Relaxed structures from a DFT study of Rh on Si's site in Si3N4 (P31c)

They can include metastable forms and reference structures, such as a clean host or a free molecule. Learned potentials proposed many of the starting structures, and made any amorphous part.

A periodic cell (N96RhSi71, charge -5), relaxed in r2SCAN:
168
Lattice="0 13.4278 0 11.6288 6.7139 0 -3.8763 6.7139 -11.2395" pbc="T T T"
Si -1.309 16.833 -11.231
Si 1.589 17.25 -11.231
Si 2.547 23.587 -11.221
Si 5.461 23.972 -11.237
N 5.037 18.055 -11.054
N -2.534 8.824 -10.977
N 1.267 11.316 -11.006
N 5.335 13.339 -11.04
N -2.445 13.489 -10.986
N 1.221 15.557 -11.013
N -2.606 17.923 -10.988
N 1.432 20.12 -11.025
N 5.081 22.279 -11.026
N 2.739 9.339 -9.691
N -1.644 11.126 -9.728
N 2.867 13.126 -9.71
N -1.13 16.022 -9.693
N 2.174 17.823 -9.683
Si 5.21 18.952 -9.669
N -0.998 19.793 -9.698
N 6.739 19.815 -9.715
N 6.083 24.535 -9.703
Si 1.341 12.313 -9.591
Si -1.622 12.851 -9.61
Si 6.152 12.872 -9.618
N 0.021 13.424 -9.582
N 7.791 13.416 -9.565
Si 0.345 15.119 -9.576
Si 8.056 15.161 -9.633
N 6.628 15.978 -9.602
Si -2.549 19.007 -9.626
Si 2.269 19.56 -9.611
N 3.891 20.139 -9.577
Si 4.205 21.822 -9.604
N 0.028 8.95 -8.744
N 3.886 15.666 -8.709
N 7.76 22.364 -8.746
Si -1.338 9.988 -8.466
Si 5.5 16.314 -8.466
Si 7.542 20.666 -8.454
Si -0.214 7.259 -8.446
Si 1.587 9.605 -8.426
Si 3.669 13.983 -8.422
Si -2.298 16.309 -8.442
Si 2.545 16.697 -8.409
Si 6.415 23.409 -8.44
N -2.583 8.823 -8.224
N 1.237 11.294 -8.204
N -2.437 13.446 -8.204
N 5.299 13.421 -8.203
N 1.261 15.538 -8.19
N -2.667 17.993 -8.234
N 5.082 18.005 -8.214
N 1.438 20.166 -8.217
N 5.132 22.254 -8.215
N -1.01 7.028 -6.903
N 2.195 9.025 -6.893
N -1.14 10.812 -6.916
N 6.6 10.809 -6.908
N 2.839 13.735 -6.892
N -1.69 15.751 -6.91
N 2.719 17.523 -6.872
N 6.743 20.456 -6.899
Si 2.254 7.288 -6.79
Si 0.325 11.735 -6.788
Si 8.066 11.752 -6.83
N 0.008 13.429 -6.782
N 7.753 13.451 -6.808
Si -1.616 14.017 -6.779
Si 6.118 14.029 -6.799
Si 9.082 14.565 -6.819
N 6.028 15.757 -6.846
Si 4.202 18.435 -6.798
N 3.886 20.145 -6.776
Si 5.208 21.262 -6.794
Si 1.309 14.579 -6.718
N 3.875 11.183 -5.974
N 0.009 17.927 -5.951
N 7.773 17.924 -5.957
Si -0.218 6.171 -5.622
Si 2.527 10.163 -5.624
Si 5.449 10.556 -5.629
Si 3.652 12.874 -5.623
Si -1.351 16.89 -5.63
Si 6.415 16.895 -5.626
Si 1.552 17.212 -5.6
Si 9.345 17.264 -5.637
Si 7.555 19.609 -5.617
N 9.01 11.376 -5.47
N 1.43 6.704 -5.397
N 5.093 8.857 -5.412
N 1.24 11.305 -5.397
N 5.291 13.405 -5.425
N 1.124 15.575 -5.363
N 8.996 15.575 -5.426
N 5.145 18.063 -5.398
N 9.198 20.115 -5.4
N -1.241 2.698 -4.124
N -1.04 6.426 -4.101
N 2.731 9.328 -4.103
N 6.019 11.145 -4.096
N 2.864 13.079 -4.107
N 6.692 16.15 -4.077
N 2.197 17.828 -4.085
N 9.951 17.815 -4.092
N 6.75 19.867 -4.09
Si 2.255 6.128 -3.974
N 3.887 6.719 -3.973
Si 4.205 8.42 -3.98
Si 1.312 12.321 -3.962
Si 9.014 12.364 -4.045
Si 6.069 12.896 -3.96
N 7.706 13.494 -4.049
Si 8.093 15.158 -4.005
Si 5.229 19.05 -3.972
N -0.002 13.423 -3.947
Si 10.013 19.565 -3.946
Si 0.183 15.189 -3.645
N 7.719 8.982 -3.185
N 4.065 15.743 -3.222
N 0.022 8.927 -3.145
Si 2.678 16.685 -2.852
Si -0.225 7.245 -2.797
Si 7.584 7.309 -2.799
Si 1.59 9.587 -2.819
Si 9.287 9.723 -2.752
Si 6.401 10.017 -2.82
Si 3.47 14.136 -2.82
N 1.776 15.229 -2.808
Si 5.565 16.376 -2.798
Si 10.301 16.678 -2.819
N 8.75 11.398 -2.716
N 1.437 6.74 -2.594
N 5.114 8.838 -2.591
N 1.218 11.255 -2.597
N 5.232 13.504 -2.606
N 9.021 15.527 -2.611
N 5.168 18.061 -2.57
N 9.182 20.15 -2.581
N -0.324 1.901 -1.935
N 2.795 4.05 -1.299
N 6.742 7.034 -1.279
N 2.222 9.013 -1.293
N 6.548 10.829 -1.292
N 10.605 13.75 -1.27
N 6.093 15.765 -1.26
N 10.495 17.427 -1.27
Si 4.214 5.007 -1.162
N 3.895 6.712 -1.159
Si 2.254 7.281 -1.151
Si 10.111 7.425 -1.185
Si 5.213 7.84 -1.169
Si 8.056 11.732 -1.167
N 7.718 13.465 -1.201
N 2.833 13.716 -1.244
Si 6.091 14.014 -1.204
Si 9.061 14.537 -1.174
Si 1.167 14.582 -1.206
Si 0.337 11.636 -1.13
N 0.025 13.242 -1.001
Rh 10.079 9.635 -0.707
N 0.128 4.538 -0.45
N 3.892 11.172 -0.291
N 7.76 17.903 -0.309
Si 1.548 3.803 -0.034
Si 7.584 6.183 -0.008
Si 11.428 12.799 -0.023
Si 3.657 12.879 -0.024

A periodic cell (N48RhSi35, charge -5), relaxed in r2SCAN:
84
Lattice="3.8763 -6.7139 5.6197 -7.7525 0 5.6197 -3.8763 -6.7139 -5.6197" pbc="T T T"
N -3.846 -6.725 -4.019
N -2.726 -8.877 -2.744
N -6.326 -6.695 -2.597
N -2.585 -4.61 -2.608
N -1.64 -11.201 -1.458
N -5.115 -9.261 -1.518
N -8.763 -6.436 -1.253
N -0.992 -6.35 -1.281
N -1.126 -2.65 -1.294
N -3.85 -6.712 -1.208
Si -5.471 -6.145 -1.166
Si -2.546 -5.611 -1.193
N -5.618 -4.409 -1.192
Si -3.548 -8.502 -1.137
Rh -1.938 -9.434 0.04
Si -7.904 -7.313 0.001
Si -0.316 -7.332 0.024
Si -5.23 -3.264 0.012
Si -2.311 -2.891 -0.049
Si -5.78 -9.557 0.095
N -6.28 -6.741 0.234
N -2.683 -4.573 0.188
N -3.993 -9.054 0.559
N -1.68 -2.306 1.44
Si -2.657 -8.002 1.541
N -8.735 -7.015 1.528
N -1.078 -6.96 1.549
N -4.993 -4.058 1.547
Si 0.266 -11.707 1.643
Si -10.281 -7.835 1.599
Si -3.542 -5.043 1.636
Si -1.606 -0.562 1.624
N -1.166 -10.928 1.71
Si -5.49 -7.33 1.681
N -3.881 -6.703 1.687
N -5.979 -8.991 1.828
N 0.02 -4.496 2.411
N -7.719 -4.462 2.474
N -3.904 -11.156 2.591
Si -1.325 -3.449 2.708
Si -4.086 -12.844 2.839
Si -2.289 -10.513 2.833
Si -7.946 -6.156 2.818
Si -0.218 -6.172 2.777
Si -6.148 -3.825 2.808
Si 1.607 -3.827 2.773
Si -9.086 -3.451 2.782
Si -5.276 -10.124 2.906
N 1.39 -6.807 3.028
N -6.287 -6.589 3.038
N -2.606 -4.61 2.995
N -6.526 -2.133 3.008
N -6.477 -11.377 3.062
N -2.647 -8.83 3.113
N -0.997 -6.377 4.349
N -5.514 -4.361 4.335
N -5.001 -9.34 4.435
Si 2.247 -6.108 4.395
Si -7.41 -1.712 4.437
Si -6.438 -12.327 4.494
Si -3.554 -8.393 4.48
N -3.857 -6.674 4.501
Si -5.502 -6.1 4.492
Si -2.521 -5.546 4.455
N -7.672 -8.891 5.222
N -0.006 -8.938 5.282
N -3.725 -2.243 5.288
Si -6.241 -9.604 5.635
Si -0.196 -7.238 5.612
Si -5.084 -3.221 5.583
N 1.441 -6.734 5.816
N -6.398 -2.077 5.758
N -6.505 -11.313 5.871
N -2.611 -8.798 5.869
N -6.338 -6.677 5.862
N -2.533 -4.558 5.864
N -4.976 -4.074 7.086
N -5.537 -9.029 7.154
Si -5.518 -7.287 7.245
N -0.999 -7.01 7.163
Si -2.546 -7.805 7.271
N -3.866 -6.69 7.271
Si -3.512 -4.971 7.258
N -3.869 -6.751 10.07

A periodic cell (N48RhSi35, charge +1), relaxed in HSE06:
84
Lattice="3.8763 -6.7139 5.6197 -7.7525 0 5.6197 -3.8763 -6.7139 -5.6197" pbc="T T T"
N -3.88 -6.732 -3.98
N -2.668 -8.867 -2.617
N -6.335 -6.678 -2.592
N -2.593 -4.607 -2.599
N -1.728 -11.22 -1.42
N -5.023 -9.341 -1.282
N -8.796 -6.364 -1.256
N -1.023 -6.374 -1.287
N -1.159 -2.621 -1.273
Si -3.533 -8.441 -1.174
N -3.868 -6.726 -1.177
Si -5.502 -6.146 -1.161
Si -2.565 -5.592 -1.162
N -5.583 -4.406 -1.245
Rh -1.067 -10.147 -0.025
Si -6.177 -9.591 -0.01
Si -7.979 -7.256 0.002
Si -0.24 -7.138 0.025
Si -5.219 -3.27 0.015
Si -2.31 -2.887 0.004
N -2.569 -8.824 0.192
N -6.333 -6.74 0.218
N -2.679 -4.574 0.211
N -5.565 -9.025 1.527
N -8.797 -6.993 1.525
N -1.038 -7.008 1.542
N -5.029 -4.099 1.533
N -1.696 -2.316 1.533
Si -2.554 -7.857 1.622
Si -10.307 -7.848 1.63
Si -5.504 -7.293 1.638
N -3.872 -6.727 1.635
Si -3.561 -5.023 1.64
Si -1.643 -0.59 1.646
Si 0.329 -11.774 1.699
N -1.147 -10.836 1.688
N -0.036 -4.491 2.45
N -3.892 -11.188 2.499
N -7.742 -4.471 2.48
Si 1.519 -3.831 2.727
Si -4.106 -12.871 2.819
Si -5.236 -10.152 2.791
Si -7.968 -6.151 2.798
Si -0.244 -6.164 2.824
Si -6.17 -3.823 2.797
Si -9.074 -3.435 2.822
Si -1.362 -3.442 2.807
Si -2.364 -10.524 2.887
N -6.526 -11.298 3.016
N -2.664 -8.838 3.033
N -6.332 -6.693 3.025
N 1.388 -6.743 3.013
N -2.635 -4.603 3.025
N -6.549 -2.141 3.019
N -4.999 -9.35 4.334
N -5.559 -4.393 4.325
Si -6.474 -12.31 4.413
N -1.034 -6.402 4.355
Si 2.24 -6.226 4.417
Si -5.502 -6.119 4.438
Si -3.54 -8.393 4.454
N -3.879 -6.706 4.458
Si -2.563 -5.581 4.452
Si -7.428 -1.723 4.45
N -0.001 -8.948 5.312
N -7.635 -8.816 5.292
N -3.872 -2.222 5.297
Si -6.092 -9.572 5.619
Si -0.231 -7.264 5.629
Si -5.211 -3.269 5.595
N -6.767 -11.21 5.773
N -2.619 -8.815 5.839
N -6.326 -6.698 5.84
N 1.423 -6.743 5.833
N -2.679 -4.563 5.83
N -6.492 -2.117 5.827
N -5.538 -9.03 7.15
N -5.05 -4.101 7.116
N -1.03 -7.012 7.164
Si -3.577 -5.003 7.244
Si -2.56 -7.829 7.265
Si -5.504 -7.283 7.252
N -3.879 -6.707 7.269
N -3.875 -6.742 10.069

A periodic cell (N48RhSi35, net moment 1 μB), relaxed in HSE06:
84
Lattice="3.8763 -6.7139 5.6197 -7.7525 0 5.6197 -3.8763 -6.7139 -5.6197" pbc="T T T"
N -3.868 -6.751 -3.977
N -2.666 -8.876 -2.608
N -6.349 -6.712 -2.57
N -2.606 -4.599 -2.611
N -1.789 -11.259 -1.37
N -5.016 -9.341 -1.273
N -1.019 -6.337 -1.281
N -1.158 -2.627 -1.272
Si -3.522 -8.43 -1.163
N -3.874 -6.713 -1.183
N -8.806 -6.372 -1.243
Si -5.508 -6.145 -1.157
Si -2.57 -5.578 -1.17
N -5.605 -4.41 -1.232
Rh -1.027 -10.088 -0.044
Si -6.169 -9.591 -0.003
Si -7.978 -7.258 0.011
Si -0.214 -7.116 0.02
Si -5.227 -3.28 0.017
Si -2.309 -2.885 0.01
N -2.553 -8.773 0.181
N -6.331 -6.743 0.23
N -2.684 -4.572 0.215
N -5.563 -9.025 1.538
N -8.788 -7.004 1.539
N -1.028 -6.994 1.541
N -5.027 -4.097 1.542
N -1.69 -2.325 1.542
Si -10.303 -7.86 1.641
Si -2.539 -7.852 1.613
Si -5.498 -7.292 1.65
N -3.868 -6.722 1.648
Si -3.557 -5.021 1.648
Si 0.287 -11.772 1.69
N -1.218 -10.979 1.672
Si -1.637 -0.593 1.661
N -3.902 -11.201 2.512
N -7.741 -4.464 2.477
N -0.024 -4.497 2.455
Si -4.11 -12.879 2.832
Si -5.231 -10.158 2.802
Si -0.231 -6.17 2.829
Si -7.966 -6.145 2.806
Si -6.171 -3.82 2.804
Si 1.537 -3.85 2.778
Si -9.085 -3.433 2.811
Si -1.345 -3.448 2.815
Si -2.348 -10.554 2.858
N -6.527 -11.299 3.026
N -2.65 -8.853 3.019
N 1.384 -6.776 3.028
N -6.324 -6.681 3.036
N -2.628 -4.602 3.033
N -6.551 -2.138 3.023
N -4.978 -9.354 4.335
N -5.547 -4.383 4.327
Si -6.484 -12.301 4.433
Si -3.525 -8.402 4.441
N -1.028 -6.407 4.362
Si 2.22 -6.224 4.438
N -3.869 -6.71 4.46
Si -5.491 -6.111 4.452
Si -2.555 -5.584 4.458
Si -7.431 -1.718 4.456
N -7.579 -8.733 5.221
N -0.007 -8.959 5.317
N -3.868 -2.224 5.307
Si -6.107 -9.546 5.604
Si -0.232 -7.277 5.639
Si -5.208 -3.27 5.61
N -6.751 -11.194 5.779
N -2.616 -8.813 5.84
N 1.42 -6.784 5.848
N -2.676 -4.564 5.836
N -6.487 -2.118 5.828
N -6.309 -6.626 5.873
N -5.529 -9.02 7.141
N -5.042 -4.091 7.136
N -1.033 -7.019 7.172
Si -2.564 -7.829 7.267
Si -5.504 -7.275 7.26
N -3.875 -6.702 7.277
Si -3.575 -4.999 7.256
N -3.883 -6.741 10.079

A periodic cell (N48RhSi35, charge -1, net moment 2 μB), relaxed in HSE06:
84
Lattice="3.8763 -6.7139 5.6197 -7.7525 0 5.6197 -3.8763 -6.7139 -5.6197" pbc="T T T"
N -3.873 -6.756 -3.979
N -2.693 -8.887 -2.619
N -6.367 -6.724 -2.561
N -2.603 -4.61 -2.603
N -5.026 -9.349 -1.276
N -1.026 -6.334 -1.274
N -1.167 -2.639 -1.275
Si -3.527 -8.439 -1.161
N -3.886 -6.713 -1.183
N -8.825 -6.374 -1.237
Si -5.521 -6.148 -1.151
Si -2.575 -5.582 -1.164
N -5.653 -4.416 -1.177
Rh -1.05 -10.096 0.032
Si -6.176 -9.594 -0.003
Si -7.99 -7.26 0.012
Si -0.215 -7.169 0
Si -5.243 -3.277 0.036
Si -2.32 -2.885 0.009
N -2.599 -8.777 0.199
N -6.34 -6.754 0.235
N -2.697 -4.572 0.22
N -5.58 -9.03 1.545
N -8.794 -7.018 1.543
N -1.038 -7.011 1.527
N -1.7 -2.32 1.539
Si -10.317 -7.867 1.642
Si -2.55 -7.864 1.614
N -5.03 -4.089 1.557
Si 0.264 -11.769 1.709
Si -5.507 -7.295 1.656
N -3.88 -6.72 1.66
Si -3.566 -5.023 1.654
Si -1.647 -0.579 1.655
N -1.229 -11.026 1.778
N -0.035 -4.509 2.436
N -3.913 -11.2 2.53
N -7.75 -4.47 2.472
Si -4.124 -12.875 2.841
Si -5.243 -10.161 2.814
Si -7.98 -6.15 2.812
Si -0.236 -6.188 2.813
Si 1.54 -3.865 2.761
Si -6.186 -3.823 2.804
Si -1.343 -3.452 2.808
Si -9.099 -3.439 2.8
Si -2.354 -10.558 2.895
N -6.535 -11.307 3.025
N -2.66 -8.851 3.035
N 1.349 -6.847 3.028
N -6.331 -6.671 3.035
N -2.635 -4.601 3.035
N -6.563 -2.14 3.023
N 2.149 -4.577 4.137
N -4.982 -9.364 4.344
N -5.558 -4.384 4.321
Si -6.514 -12.297 4.445
Si -3.542 -8.406 4.45
N -1.039 -6.409 4.356
Si 2.204 -6.211 4.402
N -3.88 -6.709 4.466
Si -5.503 -6.112 4.459
Si -2.562 -5.586 4.458
Si -7.446 -1.721 4.455
N -7.576 -8.727 5.106
N -0.021 -8.96 5.324
N -3.872 -2.223 5.291
Si -6.161 -9.539 5.585
Si -0.238 -7.272 5.635
Si -5.214 -3.264 5.592
N -6.763 -11.202 5.797
N 1.411 -6.776 5.836
N -2.682 -4.567 5.838
N -6.493 -2.118 5.82
N -2.627 -8.805 5.851
N -6.32 -6.622 5.876
N -5.544 -9.034 7.126
N -5.049 -4.08 7.102
N -1.044 -7.014 7.172
Si -2.578 -7.82 7.273
Si -5.527 -7.293 7.256
N -3.896 -6.702 7.282
Si -3.595 -4.996 7.26
N -3.898 -6.754 10.076

A periodic cell (N48RhSi35, charge -2, net moment 1 μB), relaxed in HSE06:
84
Lattice="3.8763 -6.7139 5.6197 -7.7525 0 5.6197 -3.8763 -6.7139 -5.6197" pbc="T T T"
N -3.842 -6.77 -3.984
N -2.676 -8.88 -2.613
N -2.621 -4.581 -2.607
N -6.385 -6.772 -2.533
N -1.688 -11.26 -1.441
N -5.004 -9.34 -1.269
N -1.02 -6.297 -1.281
N -1.161 -2.633 -1.283
N -3.876 -6.703 -1.185
N -8.827 -6.376 -1.229
Si -5.515 -6.149 -1.156
Si -2.572 -5.561 -1.171
N -5.659 -4.418 -1.17
Si -3.493 -8.434 -1.145
Si -6.158 -9.588 -0.002
Si -7.977 -7.258 0.012
Si -0.196 -7.197 -0.046
Si -5.237 -3.28 0.034
Si -2.308 -2.866 0.014
Rh -0.95 -10.06 0.15
N -2.576 -8.768 0.208
N -6.327 -6.754 0.238
N -2.688 -4.557 0.222
N -5.57 -9.024 1.55
N -8.774 -7.022 1.546
N -1.006 -7.006 1.509
N -1.684 -2.304 1.542
Si -10.298 -7.874 1.644
Si -2.519 -7.865 1.608
N -5.019 -4.083 1.561
Si 0.244 -11.77 1.703
Si -5.486 -7.287 1.657
N -3.857 -6.713 1.667
Si -3.551 -5.015 1.655
Si -1.633 -0.541 1.66
N -1.328 -11.259 1.788
N -3.925 -11.207 2.544
N -7.752 -4.455 2.461
N -0.003 -4.494 2.453
Si -4.122 -12.882 2.85
Si -5.239 -10.157 2.825
Si -0.215 -6.176 2.8
Si -7.969 -6.14 2.81
Si 1.584 -3.856 2.805
Si -6.183 -3.82 2.803
Si -9.11 -3.423 2.781
Si -1.315 -3.436 2.809
Si -2.349 -10.587 2.875
N -6.528 -11.304 3.029
N -2.63 -8.864 3.028
N 1.369 -6.825 3.031
N -6.307 -6.633 3.021
N -2.613 -4.589 3.034
N -6.556 -2.135 3.021
N -4.956 -9.364 4.346
N -1.025 -6.409 4.348
N -5.543 -4.375 4.319
Si -3.522 -8.411 4.438
Si 2.212 -6.172 4.414
Si -6.516 -12.282 4.459
N -3.86 -6.707 4.461
Si -5.487 -6.105 4.459
Si -2.544 -5.581 4.454
Si -7.441 -1.711 4.454
N -7.535 -8.678 4.921
N -0.017 -8.961 5.324
N -3.857 -2.221 5.293
Si -6.197 -9.501 5.551
Si -0.227 -7.272 5.632
Si -5.202 -3.261 5.596
N -6.737 -11.189 5.812
N -2.616 -8.802 5.85
N 1.418 -6.791 5.828
N -2.668 -4.564 5.839
N -6.48 -2.117 5.815
N -6.308 -6.598 5.874
N -5.558 -9.012 7.11
N -5.032 -4.069 7.107
N -1.039 -7.012 7.169
Si -2.572 -7.816 7.269
Si -5.524 -7.276 7.252
N -3.886 -6.696 7.278
Si -3.584 -4.99 7.265
N -3.893 -6.746 10.079

A periodic cell (N48RhSi35, charge -3), relaxed in HSE06:
84
Lattice="3.8763 -6.7139 5.6197 -7.7525 0 5.6197 -3.8763 -6.7139 -5.6197" pbc="T T T"
Si -5.471 -6.989 -3.98
N -3.731 -6.838 -4.017
N -2.628 -8.881 -2.593
N -2.632 -4.568 -2.606
N -6.429 -6.81 -2.507
N -1.571 -11.249 -1.459
N -4.996 -9.318 -1.278
N -8.818 -6.401 -1.261
N -1.046 -6.347 -1.28
N -5.608 -4.339 -1.281
N -1.161 -2.62 -1.276
Si -3.52 -8.371 -1.187
N -3.906 -6.654 -1.225
Si -5.537 -6.079 -1.205
Si -2.584 -5.541 -1.166
Si -6.139 -9.58 -0.009
Si -7.951 -7.254 -0.021
Si -0.299 -7.26 0.02
Si -5.259 -3.249 -0.016
Si -2.307 -2.8 0.041
N -2.643 -8.587 0.199
N -6.324 -6.695 0.218
N -2.683 -4.516 0.217
Rh -1.407 -10.146 0.498
N -5.571 -9 1.541
N -8.725 -7.062 1.532
N -5.047 -4.059 1.522
N -1.679 -2.213 1.539
Si -10.234 -7.934 1.631
Si -5.497 -7.255 1.637
N -1.067 -6.922 1.552
Si -3.562 -4.966 1.643
Si 0.346 -11.852 1.654
Si -2.558 -7.811 1.665
N -3.892 -6.646 1.686
N -1.355 -11.746 1.778
N -3.883 -11.167 2.534
N -7.761 -4.469 2.486
N 0.004 -4.448 2.483
Si -2.239 -10.491 2.689
Si -4.117 -12.856 2.835
Si -5.215 -10.132 2.831
Si -7.983 -6.158 2.815
Si -0.227 -6.126 2.811
Si 1.614 -3.855 2.83
Si -6.193 -3.816 2.785
Si -9.11 -3.421 2.8
Si -1.328 -3.369 2.777
N -6.495 -11.31 3.02
N 1.357 -6.797 3
N -6.339 -6.668 3.025
N -2.626 -4.543 3.027
N -6.56 -2.135 3.013
N -2.755 -8.797 3.064
N -1.046 -6.377 4.345
N -5.55 -4.388 4.3
N -5.094 -9.305 4.368
Si 2.237 -6.162 4.372
Si -2.568 -5.555 4.441
Si -6.483 -12.293 4.457
Si -3.616 -8.392 4.473
N -3.897 -6.674 4.487
Si -5.529 -6.119 4.455
Si -7.433 -1.715 4.459
N -7.789 -8.889 5.344
N -0.034 -8.934 5.314
N -3.836 -2.223 5.275
Si -6.275 -9.585 5.636
Si -0.235 -7.249 5.615
Si -5.173 -3.278 5.573
N -2.657 -8.796 5.848
N 1.41 -6.797 5.752
N -6.368 -6.697 5.828
N -2.667 -4.551 5.837
N -6.452 -2.153 5.796
N -6.534 -11.297 5.859
N -5.541 -9.025 7.133
N -5.028 -4.075 7.094
Si -5.546 -7.293 7.234
N -1.054 -6.985 7.151
Si -2.581 -7.807 7.263
N -3.906 -6.693 7.27
Si -3.576 -4.989 7.269
N -3.874 -6.752 10.064

A periodic cell (N48RhSi35, charge -4, net moment 1 μB), relaxed in HSE06:
84
Lattice="3.8763 -6.7139 5.6197 -7.7525 0 5.6197 -3.8763 -6.7139 -5.6197" pbc="T T T"
N -3.701 -6.82 -4.074
Si -5.442 -6.965 -3.97
N -2.64 -8.881 -2.615
N -2.62 -4.567 -2.621
N -6.433 -6.869 -2.491
N -1.6 -11.243 -1.442
N -4.992 -9.331 -1.29
N -3.901 -6.652 -1.254
N -8.81 -6.452 -1.277
N -1.034 -6.375 -1.288
N -5.623 -4.342 -1.262
N -1.143 -2.626 -1.28
Si -3.52 -8.373 -1.193
Si -5.529 -6.08 -1.225
Si -2.573 -5.552 -1.193
Si -6.12 -9.593 -0.012
Si -7.928 -7.273 -0.029
Si -0.267 -7.313 0.006
Si -5.249 -3.253 -0.016
Si -2.289 -2.81 0.036
N -2.672 -8.603 0.183
N -6.303 -6.708 0.212
N -2.669 -4.528 0.202
Rh -1.444 -10.25 0.605
N -5.56 -9.013 1.541
N -8.692 -7.087 1.528
N -1.05 -6.952 1.537
N -5.028 -4.059 1.524
N -1.66 -2.225 1.531
Si 0.324 -11.791 1.607
Si -10.223 -7.924 1.615
Si -2.549 -7.841 1.639
Si -5.479 -7.266 1.633
Si -3.546 -4.978 1.632
N -3.878 -6.652 1.682
N -1.36 -11.837 1.895
N -7.742 -4.481 2.493
N 0.013 -4.462 2.467
N -3.883 -11.195 2.554
Si -2.24 -10.503 2.687
Si -4.1 -12.885 2.836
Si -5.197 -10.144 2.837
Si -7.968 -6.174 2.813
Si -0.213 -6.145 2.792
Si 1.615 -3.854 2.832
Si -6.176 -3.823 2.786
Si -9.096 -3.43 2.792
Si -1.315 -3.379 2.765
N -6.484 -11.318 3.022
N 1.373 -6.807 2.998
N -6.318 -6.674 3.023
N -2.611 -4.556 3.018
N -6.547 -2.141 3.007
N -2.755 -8.796 3.059
N -1.029 -6.386 4.335
N -5.532 -4.392 4.299
N -5.059 -9.313 4.362
Si 2.246 -6.156 4.374
Si -2.552 -5.564 4.434
Si -6.449 -12.306 4.46
Si -3.6 -8.396 4.465
N -3.882 -6.676 4.487
Si -5.514 -6.124 4.458
Si -7.42 -1.713 4.453
N -7.714 -8.913 5.328
N -0.018 -8.943 5.31
N -3.818 -2.243 5.275
Si -6.242 -9.612 5.631
Si -0.216 -7.257 5.608
Si -5.159 -3.286 5.576
N -2.64 -8.794 5.844
N 1.426 -6.806 5.752
N -6.351 -6.671 5.839
N -2.65 -4.563 5.835
N -6.434 -2.159 5.784
N -6.405 -11.332 5.856
N -5.502 -9.029 7.129
N -1.04 -6.995 7.141
N -5.012 -4.078 7.101
Si -5.53 -7.299 7.227
Si -2.568 -7.812 7.258
N -3.89 -6.696 7.266
Si -3.56 -4.995 7.27
N -3.861 -6.749 10.044

A periodic cell (N48RhSi35, charge -5), relaxed in HSE06:
84
Lattice="3.8763 -6.7139 5.6197 -7.7525 0 5.6197 -3.8763 -6.7139 -5.6197" pbc="T T T"
N -3.719 -6.766 -4.097
Si -5.46 -6.941 -3.947
N -2.665 -8.852 -2.613
N -2.618 -4.57 -2.615
N -6.468 -6.928 -2.455
N -1.62 -11.208 -1.417
N -5.007 -9.327 -1.282
N -8.825 -6.485 -1.287
N -1.039 -6.364 -1.279
N -1.153 -2.609 -1.277
Si -3.528 -8.371 -1.166
N -3.91 -6.647 -1.248
Si -5.54 -6.068 -1.242
Si -2.583 -5.544 -1.198
N -5.659 -4.333 -1.22
Si -6.129 -9.584 0
Si -7.932 -7.266 -0.026
Si -0.255 -7.311 -0.006
Si -5.263 -3.242 0.002
Si -2.296 -2.801 0.04
N -2.722 -8.647 0.216
N -6.308 -6.7 0.215
N -2.678 -4.521 0.207
Rh -1.234 -10.283 0.725
N -8.697 -7.079 1.534
N -1.05 -6.95 1.528
N -5.03 -4.038 1.546
N -1.665 -2.223 1.534
Si 0.26 -11.683 1.579
N -5.576 -9.002 1.553
Si -10.254 -7.877 1.618
Si -2.553 -7.847 1.633
Si -5.485 -7.253 1.636
Si -3.553 -4.97 1.637
N -3.882 -6.641 1.689
N -1.442 -11.889 2.003
N -7.747 -4.463 2.505
N 0.007 -4.45 2.474
N -3.906 -11.192 2.58
Si -2.248 -10.513 2.699
Si -4.103 -12.889 2.846
Si -7.981 -6.158 2.816
Si -0.219 -6.136 2.787
Si -6.185 -3.806 2.801
Si -9.117 -3.423 2.795
Si -1.321 -3.367 2.773
Si -5.209 -10.133 2.851
Si 1.607 -3.825 2.854
N -6.497 -11.308 3.029
N 1.371 -6.781 3.007
N -6.322 -6.65 3.027
N -2.616 -4.547 3.023
N -6.554 -2.123 3.014
N -2.763 -8.789 3.058
N -1.034 -6.378 4.334
N -5.541 -4.375 4.315
N -5.058 -9.285 4.36
Si 2.241 -6.119 4.394
Si -2.556 -5.554 4.438
Si -6.433 -12.293 4.473
Si -3.604 -8.384 4.46
N -3.885 -6.661 4.491
Si -5.518 -6.11 4.465
Si -7.433 -1.687 4.458
N -7.687 -8.883 5.24
N -0.029 -8.935 5.32
N -3.829 -2.24 5.292
Si -6.25 -9.618 5.631
Si -0.219 -7.246 5.611
Si -5.177 -3.267 5.595
N -6.278 -11.334 5.848
N 1.419 -6.798 5.756
N -2.657 -4.556 5.841
N -6.452 -2.139 5.793
N -2.649 -8.775 5.85
N -6.351 -6.642 5.852
N -5.515 -9.01 7.134
N -1.049 -6.982 7.139
N -5.022 -4.061 7.117
Si -5.537 -7.285 7.237
Si -2.575 -7.796 7.263
N -3.897 -6.681 7.269
Si -3.568 -4.979 7.281
N -3.868 -6.723 10.041
